Trigonal Ca3Ga3Ge2SbO14 from first principles

This crystal was modelled from Sr3Ga3Ge2SbO14 (P321) by replacing Sr by Ca.

How was it computed?
We optimised the atoms and lattice with plane-wave HSE06 in our DFT code, keeping the symmetry. We then ran the hybrid DD-r2SCANH+SOC (our DFT code) on the result. For comparison we relaxed it with r2SCAN (our DFT code) and the machine-learned potential MACE-MPA-0.

Computing times, on virtual CPUs of a shared AMD EPYC server
Method | k-points | One run
HSE06 (our DFT code) | 2×2×3 | 73 s on 1 CPU
r2SCAN (our DFT code) | 3×3×4 | 71 s on 1 CPU
TPSS (VASP) | 3×3×4 | not given
DD-r2SCANH+SOC (our DFT code) | 2×2×2 | 3.5 min on 4 CPUs
HSE06+BSE (VASP) | 3×3×5 | not given
MACE-MPA-0 | n/a | under 1 s on 1 CPU
One run is the wall time to compute the 23-atom cell from scratch, at fixed geometry with those k-points, plus any analysis of its bands, orbitals and charges, which differs between methods. One run of DD-r2SCANH+SOC (our DFT code) leaves out the run for its permittivity. Semilocal runs correct the energies, forces and stresses of HSE06 (our DFT code) for a coarse k-mesh, and a single run's time leaves them out. The time of a method with +BSE in its name includes its semilocal bands and screening, but not the run whose gap it borrows.

DD-r2SCANH is a dielectric-dependent global hybrid on r2SCAN, whose share of exact exchange is 1/ε∞. By the cell's electronic permittivity in r2SCAN, 1/ε∞ is 30.5%. The HSE06 k-mesh is coarse, which can put its gap about 0.05 eV off.

Where are the atoms?
{"space_group": "P321 (No. 150)", "abc_angstrom": [8.196, 8.196, 5.045], "angles": [90, 90, 120], "sites": [["O", "2d", 0.6667, 0.3333, 0.2021], ["O", "6g", 0.221, 0.082, 0.235], ["O", "6g", 0.3199, 0.4668, 0.3062], ["Ga", "3f", 0, 0.7521, 0.5], ["Ge", "2d", 0.3333, 0.6667, 0.4586], ["Ca", "3e", 0, 0.4236, 0], ["Sb", "1a", 0, 0, 0]]}

Ca has 8 O at 2.39 to 2.91 Å; Ga has 4 O at 1.84 to 1.86 Å; Ge has 4 O at 1.71 to 1.76 Å.

What is known of its stability?
At 0 K, HSE06 finds a vibration that is very soft or unstable.

What does the calculation predict?
Property | Method and value
Band gap (eV) | HSE06 gives 5.08, r2SCAN gives 3.95, DD-r2SCANH+SOC gives 6.72
Formation energy (eV/atom) | HSE06 gives −2.222, r2SCAN gives −2.362, MACE-MPA-0 gives −2.312
Volume per atom (Å³) | HSE06 gives 12.76, r2SCAN gives 12.68, MACE-MPA-0 gives 13.16
Bulk modulus (GPa) | MACE-MPA-0 gives 94
Harmonic-mean electron mass (m_e) | r2SCAN gives 0.399
Shear modulus (GPa) | MACE-MPA-0 gives 31

In HSE06 the gap is indirect. Excitons were added by the Bethe-Salpeter equation (HSE06+BSE, in VASP), on PBEsol bands moved rigidly to the gap of HSE06. The equation's k-mesh and limited bands can put its refractive index 5% off, or 10% near the absorption edge. HSE06's gap is often 1 to 3 eV too narrow in a wide-gap crystal, and about 1 eV in a thin film, which puts the excitons too low by as much, and an index up to 15% too high. In HSE06+BSE, the mean refractive index at 589 nm is 1.90.